Relaxed structures: Ti3Ta3Ru4Cu2

Films of Ti3Ta3Ru4Cu2 with (10-10) faces were cut to different thicknesses. Each has the bulk's composition, and bare surfaces. Indices refer to the conventional cell of the ordered crystal (P-3m1). On the cubic axes of the simpler crystal in which Cu and Ru aren't told apart, (10-10) is of the type {211}. The in-plane lattice was held at the bulk's, and all atoms relaxed.

The (10-10) surface of Ti3Ta3Ru4Cu2 (P-3m1), 3.8 Å film, relaxed in PBE:
12
Lattice="4.4031 0 0 0 10.8605 0 0 0 15.5422" pbc="T T F"
Ti 0 1.857 6.539
Ru 0 4.44 6.609
Ta 0 7.126 6.731
Cu 0 9.91 6.687
Ru 2.202 2.608 7.698
Ta 2.202 0 7.771
Ti 2.202 5.43 7.771
Ru 2.202 8.253 7.844
Ta 0 3.735 8.812
Cu 0 0.95 8.855
Ru 0 6.421 8.934
Ti 0 9.003 9.004

The (10-10) surface of Ti3Ta3Ru4Cu2 (P-3m1), 7.6 Å film, relaxed in PBE:
24
Lattice="4.4031 0 0 0 10.8605 0 0 0 19.3555" pbc="T T F"
Ti 0 1.807 6.587
Ru 0 4.545 6.655
Ta 0 7.143 6.675
Cu 0 9.864 6.651
Ti 2.202 5.354 7.609
Ta 2.202 10.839 7.656
Ru 2.202 2.543 7.789
Ru 2.202 8.106 7.836
Ta 0 3.631 8.985
Ru 0 6.328 9.047
Cu 0 0.859 9.104
Ti 0 9.081 9.063
Ti 2.202 1.779 10.292
Ru 2.202 4.533 10.308
Cu 2.202 10.001 10.251
Ta 2.202 7.23 10.37
Ru 0 2.755 11.52
Ru 0 8.318 11.567
Ta 0 0.022 11.699
Ti 0 5.507 11.746
Cu 2.202 0.996 12.704
Ta 2.202 3.718 12.68
Ru 2.202 6.316 12.7
Ti 2.202 9.053 12.768

The (10-10) surface of Ti3Ta3Ru4Cu2 (P-3m1), 11.4 Å film, relaxed in PBE:
36
Lattice="4.4031 0 0 0 10.8605 0 0 0 23.1688" pbc="T T F"
Ti 0 1.856 6.556
Cu 0 9.912 6.641
Ru 0 4.576 6.68
Ta 0 7.193 6.67
Ti 2.202 5.388 7.629
Ta 2.202 0.004 7.678
Ru 2.202 2.563 7.798
Ru 2.202 8.133 7.842
Cu 0 0.96 9.04
Ta 0 3.663 8.985
Ru 0 6.388 9.049
Ti 0 9.133 9.06
Cu 2.202 10.026 10.235
Ti 2.202 1.781 10.317
Ru 2.202 4.59 10.283
Ta 2.202 7.276 10.345
Ru 0 2.717 11.54
Ta 0 0 11.584
Ti 0 5.43 11.584
Ru 0 8.144 11.628
Ta 2.202 3.585 12.824
Cu 2.202 0.834 12.934
Ru 2.202 6.27 12.886
Ti 2.202 9.079 12.852
Ti 0 1.728 14.109
Ru 0 4.473 14.12
Cu 0 9.9 14.129
Ta 0 7.198 14.184
Ru 2.202 2.728 15.327
Ru 2.202 8.298 15.371
Ti 2.202 5.473 15.54
Ta 2.202 10.857 15.491
Cu 0 0.948 16.528
Ta 0 3.668 16.499
Ru 0 6.284 16.489
Ti 0 9.005 16.613
